Relaxed structures: MnPdCo2

In MnPdCo2, every Co atom was replaced by Ni or Pt. Each began in the structure of MnPdCo2, and the atoms and the lattice relaxed within its symmetry.

MnPdPt2 (P4mm), held on the lattice of MnPdCo2, spin-polarized, relaxed in PBE (VASP):
{"group": "P4mm", "cell": {"a": 2.789, "c": 13.096}, "sites": [["Mn", "1b", 0.5, 0.5, 0.3811], ["Mn", "1b", 0.5, 0.5, 0.6229], ["Pd", "1a", 0, 0, 0.7347], ["Pd", "1a", 0, 0, 0.9978], ["Pt", "1a", 0, 0, 0.2653], ["Pt", "1a", 0, 0, 0.5024], ["Pt", "1b", 0.5, 0.5, 0.1275], ["Pt", "1b", 0.5, 0.5, 0.8683]]}
